Monoclinic Cd4ZnSTe2Se2 from first principles

This crystal was modelled from Cd4ZnSTe4 (Imm2; itself made from CdTe by substitution) by replacing 50% of the Te by Se in an ordered pattern.

How was it computed?
The geometry is from r2SCAN (VASP, 450 eV cutoff) under symmetry constraints. Single-point runs followed with the hybrid HSE06 (VASP).

Computing times, on virtual CPUs of a shared Intel Xeon server
Method | k-points | One run
r2SCAN (VASP) | 4×4×4 | not given
r2SCAN (GPAW) | 4×4×4 | 55 min on 8 CPUs
LMBJ (VASP) | 4×4×4 | not given
HSEsol (VASP) | 2×2×2 | not given
HSE06 (VASP) | 2×2×2 | not given
One run is the wall time to compute the 20-atom cell from scratch, at fixed geometry with those k-points, plus any analysis of its bands, orbitals and charges, which differs between methods.

Spin-orbit coupling is left out of the properties listed below, though the crystal holds Te. The formation energy's elemental references include the S8 molecule.

Where are the atoms?
data_Cd4ZnSTe2Se2
_symmetry_space_group_name_H-M 'C2'
_symmetry_Int_Tables_number 5
_cell_length_a 6.158
_cell_length_b 30.818
_cell_length_c 6.163
_cell_angle_alpha 90
_cell_angle_beta 90.33
_cell_angle_gamma 90
loop_
_atom_site_label
_atom_site_fract_x
_atom_site_fract_y
_atom_site_fract_z
S1 0 0.0945 0
S2 0 0.5959 0.5
Zn1 0.2475 0.4592 0.2432
Cd1 0.2709 0.2464 0.2479
Cd2 0.2581 0.3535 0.735
Cd3 0.2477 0.0503 0.2562
Cd4 0.244 0.6397 0.2387
Te1 0 0.9103 0
Te2 0 0.4119 0.5
Se1 0 0.5021 0
Se2 0 0.9996 0.5
Se3 0 0.693 0
Te3 0 0.1938 0.5
Te4 0 0.3006 0
Se4 0 0.8 0.5

What is known of its stability?
At 0 K, the machine-learned potential PET-MAD-S 1.6 finds no imaginary vibration in a supercell of 80 atoms. Its r2SCAN energy of mixing from Cd4ZnSTe4 and Cd4ZnSSe4 in the Imm2 structure is +8 meV/atom.

What does the calculation predict?
Band gap (eV): r2SCAN gives 0.99, HSE06 gives 1.42
Formation energy (eV/atom): r2SCAN gives −0.671
Volume per atom (Å³): r2SCAN gives 29.24
Harmonic-mean electron mass (m_e): r2SCAN gives 0.101

In r2SCAN the gap is direct in this ordered cell; the valence edge is mainly Te p and Se p. Local-orbital LDA in the program SIESTA disagrees on the band gap, giving 0.42 eV. PBEsol in the program VASP disagrees on the band gap, giving 0.48 eV.